Relaxed structures: NiFe

A uniaxial stress strained NiFe along [1-100]. Positive strain is tensile. The atoms and the rest of the lattice relaxed, so that the only stress is the imposed one.

NiFe (P-6m2), -0.8% uniaxial strain along [1-100], spin-polarized, relaxed in PBEsol (Quantum ESPRESSO):
{"group": "Amm2", "cell": {"a": 4.064, "b": 2.483, "c": 4.247}, "sites": [["Fe", "2a", 0, 0, 0.9986], ["Ni", "2b", 0.5, 0, 0.3347]]}

NiFe (P-6m2), -0.8% uniaxial strain along [1-100], spin-polarized, relaxed in PBE (VASP):
{"group": "Amm2", "cell": {"a": 4.133, "b": 2.524, "c": 4.32}, "sites": [["Fe", "2a", 0, 0, 0.9986], ["Ni", "2b", 0.5, 0, 0.3348]]}

NiFe (P-6m2), -1.6% uniaxial strain along [1-100], spin-polarized, relaxed in PBEsol (Quantum ESPRESSO):
{"group": "Amm2", "cell": {"a": 4.067, "b": 2.494, "c": 4.213}, "sites": [["Fe", "2a", 0, 0, 0.997], ["Ni", "2b", 0.5, 0, 0.3363]]}

NiFe (P-6m2), -1.6% uniaxial strain along [1-100], spin-polarized, relaxed in PBE (VASP):
{"group": "Amm2", "cell": {"a": 4.136, "b": 2.536, "c": 4.285}, "sites": [["Fe", "2a", 0, 0, 0.9969], ["Ni", "2b", 0.5, 0, 0.3365]]}

NiFe (P-6m2), -2.4% uniaxial strain along [1-100], spin-polarized, relaxed in PBEsol (Quantum ESPRESSO):
{"group": "Amm2", "cell": {"a": 4.069, "b": 2.506, "c": 4.179}, "sites": [["Fe", "2a", 0, 0, 0.9952], ["Ni", "2b", 0.5, 0, 0.3381]]}

NiFe (P-6m2), -2.4% uniaxial strain along [1-100], spin-polarized, relaxed in PBE (VASP):
{"group": "Amm2", "cell": {"a": 4.138, "b": 2.549, "c": 4.25}, "sites": [["Fe", "2a", 0, 0, 0.9949], ["Ni", "2b", 0.5, 0, 0.3384]]}

NiFe (P-6m2), -2.4% uniaxial strain along [1-100], other dimensions held, spin-polarized, relaxed in PBEsol (Quantum ESPRESSO):
{"group": "Amm2", "cell": {"a": 4.059, "b": 2.472, "c": 4.179}, "sites": [["Fe", "2a", 0, 0, 0.9971], ["Ni", "2b", 0.5, 0, 0.3363]]}

NiFe (P-6m2), -2.4% uniaxial strain along [1-100], other dimensions held, spin-polarized, relaxed in PBE (VASP):
{"group": "Amm2", "cell": {"a": 4.129, "b": 2.514, "c": 4.25}, "sites": [["Fe", "2a", 0, 0, 0.9969], ["Ni", "2b", 0.5, 0, 0.3364]]}
